Crystal record: La2FeTl10 (I4/mmm)

The starting structure is that of La2NiGa10 (I4/mmm), with Ni replaced by Fe, and Ga replaced by Tl.

Method
VASP relaxed the atoms and the lattice in PBE, with PBE PAW potentials (Fe_pv, La, Tl_d), a 520 eV cutoff, Gaussian smearing of 0.1 eV and 4×4×4 k-points along the computed cell's own vectors. The spins are collinear and spin–orbit coupling is left out, so no moment has an orbital part. An atom's moment is the part within a sphere round it, so the atoms' moments needn't add up to the cell's. In a test, such moments on V to Ni lay typically 0.2 to 0.4 μB from measured ordered moments. In a test, a search of spin orders like the one below ended with antiparallel spins for three in four known antiferromagnets, and with parallel ones for seven in eight ferromagnets.

Computing times, on virtual CPUs of a shared Intel Xeon server
Method | k-points | Work | Runs | Total CPU time
PBE (VASP) | 4×4×4 | 1 cell of 26 atoms, relaxed | 14 | 30 h
A total includes any relaxation, mostly from another method's geometry, and further runs for band edges, spin states, other properties or references, whose cells and meshes can differ.

A machine-learned potential finds that the relaxed structure, once disturbed, distorts and gains about 154 meV per atom or more. The atoms moved far, or the cell changed much in shape, as it relaxed. So its bonds may not be those of the starting structure. The PBE formation energy is against the pure elements, each relaxed by the same method, and has no fitted corrections. In a test on known compounds, such values lay typically 0.05 eV per atom from measured enthalpies, and over 0.18 in one case of ten.

Structure
The crystal is tetragonal (I4/mmm). Its 26-atom cell in extended XYZ format, in Å:
26
Lattice="4.7869 4.7869 0 -4.7869 4.7869 0 -2.3934 2.3934 18.2186" pbc="T T T"
Fe 2.393 2.393 0
Fe -2.393 2.393 0
La -2.393 7.18 4.006
La 0 4.787 14.213
La -2.393 2.393 4.006
La -4.787 4.787 14.213
Tl 0 2.393 9.109
Tl 2.393 4.787 9.109
Tl 0 2.393 1.55
Tl 2.393 4.787 1.55
Tl -2.393 9.574 16.668
Tl -4.787 7.18 16.668
Tl -2.393 7.18 14.405
Tl 0 4.787 3.813
Tl -2.393 7.18 11.384
Tl 0 4.787 6.834
Tl 0 7.18 9.109
Tl -2.393 4.787 9.109
Tl 0 7.18 1.55
Tl -2.393 4.787 1.55
Tl -2.393 4.787 16.668
Tl 0 7.18 16.668
Tl -2.393 2.393 14.405
Tl -4.787 4.787 3.813
Tl -2.393 2.393 11.384
Tl -4.787 4.787 6.834

Spin moments in μB, in the same order of atoms:
PBE: 2.47 −2.47 0.03 0.03 −0.03 −0.03 0.00 0.00 0.00 0.00 0.00 0.00 0.00 0.00 0.00 0.00 0.00 0.00 0.00 0.00 0.00 0.00 0.00 0.00 0.00 0.00

Results
Net spin moment of the 26-atom cell: PBE gives 0.00 μB
Formation energy: PBE gives 0.054 eV/atom
Volume: PBE gives 32.11 Å³ per atom

In PBE the state given has antiparallel spins that cancel, and no gap or one of under 0.1 eV. Its spins started with sizes of 3 μB on Fe. The cell was doubled to hold this order. The crystal was first relaxed from a start with parallel spins, and two other patterns of signs were then tried at that geometry. The lower lay 44 meV per atom of Fe below the first state, so it was relaxed in its turn and is the one given. The first had parallel spins, with a net moment of 3.89 μB for this cell. An order that wasn't tried may lie lower. The relaxation kept the symmetry of the atoms and their starting spins. Any distortions of under 0.02 Å were then averaged out.

As the formation energy is positive, the crystal is unstable against its elements in this method.